Relaxed structures: AgCuSn

Films of AgCuSn with (001) faces were cut to different thicknesses. Each has the bulk's composition, and bare surfaces. The in-plane lattice was held at the bulk's, and all atoms relaxed.

AgCuSn (I4/mmm), relaxed in r2SCAN (VASP):
{"group": "I4/mmm", "cell": {"a": 4.184, "c": 12.631}, "sites": [["Ag", "4e", 0, 0, 0.1342], ["Cu", "4c", 0, 0.5, 0], ["Sn", "4e", 0, 0, 0.3584]]}

The (001) surface of AgCuSn (I4/mmm), 6.3 Å film, relaxed in r2SCAN (VASP):
6
Lattice="4.1838 0 0 0 4.1838 0 0 0 16.6963" pbc="T T F"
Sn 0 0 6.596
Ag 2.092 2.092 6.695
Cu 2.092 0 8.348
Cu 0 2.092 8.348
Ag 2.092 2.092 10.001
Sn 0 0 10.1

The (001) surface of AgCuSn (I4/mmm), 6.3 Å film, relaxed in PBEsol (VASP):
6
Lattice="4.1233 0 0 0 4.1233 0 0 0 16.6963" pbc="T T F"
Sn 0 0 6.537
Ag 2.062 2.062 6.676
Cu 2.062 0 8.348
Cu 0 2.062 8.348
Ag 2.062 2.062 10.021
Sn 0 0 10.159

The (001) surface of AgCuSn (I4/mmm), 12.6 Å film, relaxed in r2SCAN (VASP):
12
Lattice="4.1838 0 0 0 4.1838 0 0 0 22.9919" pbc="T T F"
Sn 0 0 6.506
Ag 2.092 2.092 6.667
Cu 2.092 0 8.333
Cu 0 2.092 8.333
Sn 0 0 10.053
Ag 2.092 2.092 10.068
Ag 0 0 12.924
Sn 2.092 2.092 12.939
Cu 2.092 0 14.659
Cu 0 2.092 14.659
Ag 0 0 16.325
Sn 2.092 2.092 16.486

The (001) surface of AgCuSn (I4/mmm), 12.6 Å film, relaxed in PBEsol (VASP):
12
Lattice="4.1233 0 0 0 4.1233 0 0 0 22.9919" pbc="T T F"
Sn 0 0 6.462
Ag 2.062 2.062 6.651
Cu 2.062 0 8.324
Cu 0 2.062 8.324
Sn 0 0 10.11
Ag 2.062 2.062 10.051
Ag 0 0 12.941
Sn 2.062 2.062 12.882
Cu 2.062 0 14.668
Cu 0 2.062 14.668
Ag 0 0 16.341
Sn 2.062 2.062 16.53

The (001) surface of AgCuSn (I4/mmm), 18.9 Å film, relaxed in r2SCAN (VASP):
18
Lattice="4.1838 0 0 0 4.1838 0 0 0 29.2876" pbc="T T F"
Sn 0 0 6.464
Ag 2.092 2.092 6.631
Cu 2.092 0 8.298
Cu 0 2.092 8.298
Sn 0 0 10.044
Ag 2.092 2.092 10.032
Ag 0 0 12.924
Sn 2.092 2.092 12.871
Cu 2.092 0 14.644
Cu 0 2.092 14.644
Ag 0 0 16.363
Sn 2.092 2.092 16.417
Sn 0 0 19.243
Ag 2.092 2.092 19.255
Cu 2.092 0 20.989
Cu 0 2.092 20.989
Ag 2.092 2.092 22.656
Sn 0 0 22.824

The (001) surface of AgCuSn (I4/mmm), 18.9 Å film, relaxed in PBEsol (VASP):
18
Lattice="4.1233 0 0 0 4.1233 0 0 0 29.2876" pbc="T T F"
Sn 0 0 6.446
Ag 2.062 2.062 6.63
Cu 2.062 0 8.309
Cu 0 2.062 8.309
Ag 2.062 2.062 10.026
Sn 0 0 10.112
Sn 2.062 2.062 12.819
Ag 0 0 12.939
Cu 2.062 0 14.644
Cu 0 2.062 14.644
Ag 0 0 16.348
Sn 2.062 2.062 16.468
Sn 0 0 19.176
Ag 2.062 2.062 19.262
Cu 2.062 0 20.978
Cu 0 2.062 20.978
Ag 2.062 2.062 22.658
Sn 0 0 22.842
